Relaxed structures: Cu2As

Films of Cu2As with (100) faces were cut to different thicknesses. Each has the bulk's composition, and bare surfaces. The in-plane lattice was held at the bulk's, and all atoms relaxed.

The (100) surface of Cu2As (P4/nmm), 3.7 Å film, relaxed in PBEsol (VASP):
6
Lattice="3.7508 0 0 0 5.8542 0 0 0 14.8742" pbc="T T F"
As 1.875 4.374 6.206
Cu 0 0.079 6.662
Cu 1.875 2.157 7.179
Cu 0 3.697 7.695
Cu 1.875 5.775 8.212
As 0 1.48 8.668

The (100) surface of Cu2As (P4/nmm), 5.6 Å film, relaxed in PBEsol (VASP):
9
Lattice="3.7508 0 0 0 5.8542 0 0 0 16.7484" pbc="T T F"
As 1.875 4.261 6.393
Cu 0 5.754 6.6
Cu 1.875 1.919 6.853
As 0 1.608 8.374
Cu 0 3.959 8.374
Cu 1.875 5.718 8.374
Cu 1.875 1.919 9.896
Cu 0 5.754 10.148
As 1.875 4.261 10.355

The (100) surface of Cu2As (P4/nmm), 7.5 Å film, relaxed in PBEsol (VASP):
12
Lattice="3.7508 0 0 0 5.8542 0 0 0 18.6226" pbc="T T F"
As 1.875 4.556 6.255
Cu 0 0.239 6.623
Cu 1.875 2.288 7.008
Cu 0 4.097 8.064
Cu 1.875 0.082 8.359
As 0 1.746 8.56
As 1.875 4.109 10.063
Cu 0 5.772 10.263
Cu 1.875 1.757 10.559
Cu 0 3.567 11.615
Cu 1.875 5.616 12
As 0 1.298 12.368

The (100) surface of Cu2As (P4/nmm), 9.4 Å film, relaxed in PBEsol (VASP):
15
Lattice="3.7508 0 0 0 5.8542 0 0 0 20.4968" pbc="T T F"
As 1.875 4.325 6.362
Cu 0 0.015 6.609
Cu 1.875 1.991 6.889
Cu 0 4.004 8.229
As 0 1.643 8.432
Cu 1.875 5.749 8.389
Cu 1.875 1.642 10.248
As 1.875 4.067 10.248
Cu 0 5.702 10.248
As 0 1.643 12.064
Cu 1.875 5.749 12.108
Cu 0 4.004 12.267
Cu 1.875 1.991 13.608
Cu 0 0.015 13.888
As 1.875 4.325 14.135
